Relaxed structures: VRu

Biaxial strain was applied to VRu in the (001) plane. Positive strain is tensile. The atoms and the rest of the lattice relaxed, so that the only stress is the imposed one.

VRu (Pm-3m), relaxed in LDA (VASP):
{"group": "Pm-3m", "cell": {"a": 2.951}, "sites": [["Ru", "1a", 0, 0, 0], ["V", "1b", 0.5, 0.5, 0.5]]}

VRu (Pm-3m), -2% biaxial strain in the (001) plane, relaxed in LDA (VASP):
{"group": "P4/mmm", "cell": {"a": 2.892, "c": 3.046}, "sites": [["Ru", "1a", 0, 0, 0], ["V", "1d", 0.5, 0.5, 0.5]]}

VRu (Pm-3m), -1% biaxial strain in the (001) plane, relaxed in LDA (VASP):
{"group": "P4/mmm", "cell": {"a": 2.921, "c": 2.991}, "sites": [["Ru", "1a", 0, 0, 0], ["V", "1d", 0.5, 0.5, 0.5]]}

VRu (Pm-3m), +1% biaxial strain in the (001) plane, relaxed in LDA (VASP):
{"group": "P4/mmm", "cell": {"a": 2.98, "c": 2.915}, "sites": [["Ru", "1a", 0, 0, 0], ["V", "1d", 0.5, 0.5, 0.5]]}

VRu (Pm-3m), +2% biaxial strain in the (001) plane, relaxed in LDA (VASP):
{"group": "P4/mmm", "cell": {"a": 3.01, "c": 2.877}, "sites": [["Ru", "1a", 0, 0, 0], ["V", "1d", 0.5, 0.5, 0.5]]}

VRu (Pm-3m), +2% biaxial strain in the (001) plane, other dimensions held, relaxed in LDA (VASP):
{"group": "P4/mmm", "cell": {"a": 3.01, "c": 2.951}, "sites": [["Ru", "1a", 0, 0, 0], ["V", "1d", 0.5, 0.5, 0.5]]}
